Crystal record: Pt2IrAl (P4/mmm)

Pt2IrAl was derived from Pt2CuAl (P4/mmm) by replacing Cu by Ir.

Method
We optimised the atoms and lattice with plane-wave PBEsol in VASP, keeping the symmetry. For comparison we relaxed it with the machine-learned potential PET-OMAD-S and LAK (VASP).

Computing times, on virtual CPUs of a shared Intel Xeon server
Method | k-points | One run
PBEsol (VASP) | 10×10×11 | 68 s on 1 CPU
LAK (VASP) | 10×10×11 | 2.8 min on 2 CPUs
PET-OMAD-S | n/a | under 1 s on 1 CPU
One run is the wall time to compute the 4-atom cell from scratch, at fixed geometry with those k-points, plus any analysis of its bands, orbitals and charges, which differs between methods.

The thermal expansion is from quasi-harmonic theory to first order, for the perfect crystal. Against 85 measured crystals, PBEsol's mean coefficient was typically 8% off in insulators and 12% in metals, mostly too low, and one time in ten a quarter off or more. The phonons were computed in supercells, with k-meshes of their own and a smearing of 0.3 eV. The learned potential's expansion is only a rough guide: typically 10% off PBEsol's, and at times a third or more. A metal's electrons add a small part, which the learned potential leaves out. The heat capacity is that of harmonic phonons and any free electrons at the static lattice, with the work of expansion. Against 97 measured crystals, PBEsol's heat capacity was typically 1.5% off, and one time in ten 5% or more.

Structure
The crystal is tetragonal, P4/mmm (No. 123), with a = 3.811 Å, c = 3.937 Å. Its sites are Al 1a (0, 0, 0); Ir 1c (1/2, 1/2, 0); Pt 2e (0, 1/2, 1/2).

Stability
At 0 K, PBEsol finds no imaginary vibration at the zone centre.

Properties
Formation energy (eV/atom): PBEsol gives −0.557, PET-OMAD-S gives −0.563, LAK gives −0.536
Volume per atom (Å³): PBEsol gives 14.29, PET-OMAD-S gives 14.23, LAK gives 14.82
Mean linear thermal expansion coefficient at 300 K (10⁻⁶/K): PBEsol gives 8.81, PET-OMAD-S gives 10.18
Heat capacity at constant pressure at 300 K (J/(K·mol of atoms)): PBEsol gives 24.5, PET-OMAD-S gives 24.2

It has no band gap in PBEsol, and the states at the Fermi level are mainly Pt d and Ir d.